SnGe8Pb3 (Pmm2)

This crystal was built from SnGe8Si3 (Pmm2; itself made from Ge by substitution) by replacing Si by Pb.

Structure relaxed by r2SCAN in our DFT code. Relaxed separately: the machine-learned potential PET-MAD-S 1.6 and the hybrid HSEsol (our DFT code).

Computing times, on virtual CPUs of a shared AMD EPYC server
Method | k-points | One run
r2SCAN (our DFT code) | 8×8×2 | 2.3 min on 2 CPUs
r2SCAN+SOC (our DFT code) | 8×8×2 | 4.2 min on 6 CPUs
v2-sregTM (VASP) | 8×8×2 | not given
HSE06 (our DFT code) | 8×8×2 | 2.2 min on 8 CPUs
HSEsol (our DFT code) | 8×8×2 | 2.2 min on 8 CPUs
PET-MAD-S 1.6 | n/a | under 1 s on 1 CPU
One run is the wall time to compute the 12-atom cell from scratch, at fixed geometry with those k-points, plus any analysis of its bands, orbitals and charges, which differs between methods.

HSEsol tends to make a metal's bands too wide and its moments too large, so a GGA is often nearer to measurement. HSEsol is HSE06's screened hybrid on PBEsol in place of PBE. The density of states is a broadened average over interpolated bands, and can be 20% or more from the value at the Fermi level itself.

The crystal is orthorhombic (Pmm2). Its primitive cell in JSON:
{"lattice_angstrom": [[4.3054, 0.0, 0.0], [0.0, 4.2136, 0.0], [0.0, 0.0, 18.6655]], "species": ["Pb", "Pb", "Pb", "Ge", "Ge", "Ge", "Ge", "Ge", "Ge", "Ge", "Ge", "Sn"], "fractional": [[0.0, 0.5, 0.2385], [0.0, 0.0, 0.351], [0.0, 0.5, 0.9139], [0.0, 0.0, 0.0043], [0.5, 0.0, 0.0759], [0.5, 0.5, 0.1503], [0.5, 0.0, 0.4395], [0.5, 0.5, 0.5132], [0.0, 0.5, 0.5857], [0.0, 0.0, 0.6591], [0.5, 0.5, 0.8263], [0.5, 0.0, 0.7422]]}

Formation energy (eV/atom): r2SCAN gives 0.155, PET-MAD-S 1.6 gives 0.147
Volume per atom (Å³): r2SCAN gives 28.22, PET-MAD-S 1.6 gives 28.47, HSEsol gives 27.32
Bulk modulus (GPa): PET-MAD-S 1.6 gives 50
Density of states within 0.4 eV of E_F (states/eV per atom): r2SCAN gives 0.14, HSEsol gives 0.12

It has no band gap in r2SCAN, and the states at the Fermi level are mainly Ge p and Ge s. It has none in HSE06 or HSEsol either.

At 0 K, r2SCAN finds no imaginary vibration at the zone centre. In r2SCAN it is unstable against its elements.